Monoclinic MgCdCo2O4 from first principles

This crystal was built from CdZnO2 (Pmc21; itself made from ZnO by substitution) by replacing 50% of the Cd by Mg in an ordered pattern, then replacing Zn by Co.

How was it computed?
Structure relaxed by PBE in the program VASP. Relaxed separately: the machine-learned potential PET-OMat-S.

Computing times, on virtual CPUs of a shared server
Method | k-points | One run
PBE (VASP) | 6×10×6 | 2.6 min on 6 CPUs
PET-OMat-S | n/a | under 1 s on 1 CPU
One run is the wall time to compute the 8-atom cell from scratch, at fixed geometry with those k-points, plus any analysis of its bands, orbitals and charges, which differs between methods.

The density of states is a broadened average over interpolated bands, and can be 20% or more from the value at the Fermi level itself. The orbitals' densities at the program's own Fermi level add up to more than the PBE density of states. Two such values in three are over 10% too low, and some by half. PBE often misses the gap of magnetic compounds like this one. Bulk MgCdCo2O4 was computed with parallel spins. At its relaxed geometry under PBE, one antiparallel start ends about 50 meV per magnetic atom lower, so the moment, gap and stability given are not the ground state's.

What does the calculation predict?
Property | PBE | PET-OMat-S
Formation energy (eV/atom) | −1.206 | n/a
Spin moment per atom (μB) | 0.76 | n/a
Volume per atom (Å³) | 13.15 | 13.36
Bulk modulus (GPa) | n/a | 111
Density of states at E_F (states/eV per atom) | 0.18 | n/a

It has no band gap in PBE, and the states at the Fermi level are mainly Co d.

What is known of its stability?
At 0 K, PET-OMat-S finds no imaginary vibration in a supercell of 32 atoms.

Where are the atoms?
The crystal is monoclinic (Pm). Its primitive cell in extended XYZ format, in Å:
8
Lattice="0 0.007 -5.4025 3.3442 0 0 0 -5.8232 0.0076" pbc="T T T"
O 0 -3.897 -3.381
O 1.672 -4.685 -0.694
O 1.672 -0.946 -3.135
O 0 -2.121 -0.773
Co 0 -3.878 -5.387
Co 0 -2.003 -2.727
Mg 1.672 -4.79 -2.699
Cd 1.672 -0.941 -5.37